Relaxed structures: LaCu2Bi2S2O4

One point defect at a time was put into LaCu2Bi2S2O4: S vacancy; Cu-on-S antisite. The perfect cell has 33 atoms. Its lattice was held, and the atoms relaxed.

LaCu2Bi2S2O4 (I4/mmm), relaxed in r2SCAN+D3(BJ):
{"group": "I4/mmm", "cell": {"a": 3.918, "c": 23.635}, "sites": [["Bi", "4e", 0, 0, 0.3899], ["Cu", "4d", 0, 0.5, 0.25], ["La", "2a", 0, 0, 0], ["O", "8g", 0, 0.5, 0.0645], ["S", "4e", 0, 0, 0.1961]]}

LaCu2Bi2S2O4 (I4/mmm), relaxed in rVV10:
{"group": "I4/mmm", "cell": {"a": 3.991, "c": 24.012}, "sites": [["Bi", "4e", 0, 0, 0.3906], ["Cu", "4d", 0, 0.5, 0.25], ["La", "2a", 0, 0, 0], ["O", "8g", 0, 0.5, 0.0636], ["S", "4e", 0, 0, 0.1957]]}

LaCu2Bi2S2O4 (I4/mmm), relaxed in r2SCAN+D3(BJ)-ATM:
{"group": "I4/mmm", "cell": {"a": 3.922, "c": 23.709}, "sites": [["Bi", "4e", 0, 0, 0.3902], ["Cu", "4d", 0, 0.5, 0.25], ["La", "2a", 0, 0, 0], ["O", "8g", 0, 0.5, 0.0643], ["S", "4e", 0, 0, 0.1962]]}

A neutral S vacancy in LaCu2Bi2S2O4 (I4/mmm), 33-atom cell, relaxed in r2SCAN+D3(BJ):
{"group": "Fmm2", "cell": {"a": 5.541, "b": 16.624, "c": 23.635}, "sites": [["Bi", "4a", 0, 0, 0.3887], ["Bi", "4a", 0, 0, 0.6093], ["Bi", "8c", 0, 0.1674, 0.8896], ["Bi", "8c", 0, 0.1687, 0.1103], ["Cu", "8b", 0.25, 0.25, 0.244], ["Cu", "16e", 0.228, 0.0984, 0.7589], ["La", "4a", 0, 0, 0.9992], ["La", "8c", 0, 0.1656, 0.4994], ["O", "8b", 0.25, 0.25, 0.064], ["O", "8b", 0.25, 0.25, 0.436], ["O", "16e", 0.2488, 0.0826, 0.0646], ["O", "16e", 0.2497, 0.083, 0.4348], ["S", "4a", 0, 0, 0.7967], ["S", "8c", 0, 0.1653, 0.6899], ["S", "8c", 0, 0.1696, 0.3053]]}

A neutral S vacancy in LaCu2Bi2S2O4 (I4/mmm), 33-atom cell, relaxed in rVV10:
{"group": "Fmm2", "cell": {"a": 5.644, "b": 16.933, "c": 24.012}, "sites": [["Bi", "4a", 0, 0, 0.3913], ["Bi", "4a", 0, 0, 0.6105], ["Bi", "8c", 0, 0.1675, 0.1095], ["Bi", "8c", 0, 0.1684, 0.8907], ["Cu", "8b", 0.25, 0.25, 0.2607], ["Cu", "16e", 0.2285, 0.0991, 0.2389], ["La", "4a", 0, 0, 0.0009], ["La", "8c", 0, 0.1657, 0.5005], ["O", "8b", 0.25, 0.25, 0.0631], ["O", "8b", 0.25, 0.25, 0.437], ["O", "16e", 0.2485, 0.0826, 0.9363], ["O", "16e", 0.2496, 0.083, 0.5643], ["S", "4a", 0, 0, 0.2023], ["S", "8c", 0, 0.1624, 0.3105], ["S", "8c", 0, 0.1712, 0.6945]]}

A neutral S vacancy in LaCu2Bi2S2O4 (I4/mmm), 33-atom cell, relaxed in r2SCAN+D3(BJ)-ATM:
{"group": "Fmm2", "cell": {"a": 5.547, "b": 16.641, "c": 23.709}, "sites": [["Bi", "4a", 0, 0, 0.3911], ["Bi", "4a", 0, 0, 0.611], ["Bi", "8c", 0, 0.1674, 0.1101], ["Bi", "8c", 0, 0.1688, 0.8901], ["Cu", "8b", 0.25, 0.25, 0.2563], ["Cu", "16e", 0.2274, 0.0987, 0.2408], ["La", "4a", 0, 0, 0.0008], ["La", "8c", 0, 0.1656, 0.5006], ["O", "8b", 0.25, 0.25, 0.0639], ["O", "8b", 0.25, 0.25, 0.4362], ["O", "16e", 0.2488, 0.0826, 0.9356], ["O", "16e", 0.2496, 0.083, 0.565], ["S", "4a", 0, 0, 0.2033], ["S", "8c", 0, 0.1651, 0.31], ["S", "8c", 0, 0.1698, 0.6947]]}

A neutral Cu-on-S antisite in LaCu2Bi2S2O4 (I4/mmm), 33-atom cell, relaxed in r2SCAN+D3(BJ):
{"group": "Fmm2", "cell": {"a": 5.541, "b": 16.624, "c": 23.635}, "sites": [["Bi", "4a", 0, 0, 0.3897], ["Bi", "4a", 0, 0, 0.6113], ["Bi", "8c", 0, 0.1669, 0.8899], ["Bi", "8c", 0, 0.1674, 0.1108], ["Cu", "4a", 0, 0, 0.1954], ["Cu", "8b", 0.25, 0.25, 0.2488], ["Cu", "16e", 0.2432, 0.0883, 0.7517], ["La", "4a", 0, 0, 0.0003], ["La", "8c", 0, 0.1663, 0.5003], ["O", "8b", 0.25, 0.25, 0.0644], ["O", "8b", 0.25, 0.25, 0.4358], ["O", "16e", 0.2496, 0.083, 0.0652], ["O", "16e", 0.2499, 0.0831, 0.9355], ["S", "4a", 0, 0, 0.7994], ["S", "8c", 0, 0.1664, 0.304], ["S", "8c", 0, 0.1674, 0.693]]}

A neutral Cu-on-S antisite in LaCu2Bi2S2O4 (I4/mmm), 33-atom cell, relaxed in rVV10:
{"group": "Fmm2", "cell": {"a": 5.644, "b": 16.933, "c": 24.012}, "sites": [["Bi", "4a", 0, 0, 0.3896], ["Bi", "4a", 0, 0, 0.6095], ["Bi", "8c", 0, 0.1669, 0.1094], ["Bi", "8c", 0, 0.167, 0.8902], ["Cu", "4a", 0, 0, 0.8043], ["Cu", "8b", 0.25, 0.25, 0.252], ["Cu", "16e", 0.2412, 0.0888, 0.2475], ["La", "4a", 0, 0, 0.9998], ["La", "8c", 0, 0.1664, 0.4997], ["O", "8b", 0.25, 0.25, 0.0635], ["O", "8b", 0.25, 0.25, 0.4367], ["O", "16e", 0.2496, 0.083, 0.9359], ["O", "16e", 0.2499, 0.0832, 0.0637], ["S", "4a", 0, 0, 0.1992], ["S", "8c", 0, 0.1666, 0.6956], ["S", "8c", 0, 0.1674, 0.3074]]}

A neutral Cu-on-S antisite in LaCu2Bi2S2O4 (I4/mmm), 33-atom cell, relaxed in r2SCAN+D3(BJ)-ATM:
{"group": "Fmm2", "cell": {"a": 5.547, "b": 16.641, "c": 23.709}, "sites": [["Bi", "4a", 0, 0, 0.3891], ["Bi", "4a", 0, 0, 0.61], ["Bi", "8c", 0, 0.167, 0.1098], ["Bi", "8c", 0, 0.1674, 0.8896], ["Cu", "4a", 0, 0, 0.8035], ["Cu", "8b", 0.25, 0.25, 0.2514], ["Cu", "16e", 0.2422, 0.0887, 0.2481], ["La", "4a", 0, 0, 0.9998], ["La", "8c", 0, 0.1663, 0.4997], ["O", "8b", 0.25, 0.25, 0.0641], ["O", "8b", 0.25, 0.25, 0.4358], ["O", "16e", 0.2496, 0.083, 0.935], ["O", "16e", 0.2499, 0.0831, 0.0644], ["S", "4a", 0, 0, 0.2007], ["S", "8c", 0, 0.1665, 0.6961], ["S", "8c", 0, 0.1674, 0.307]]}
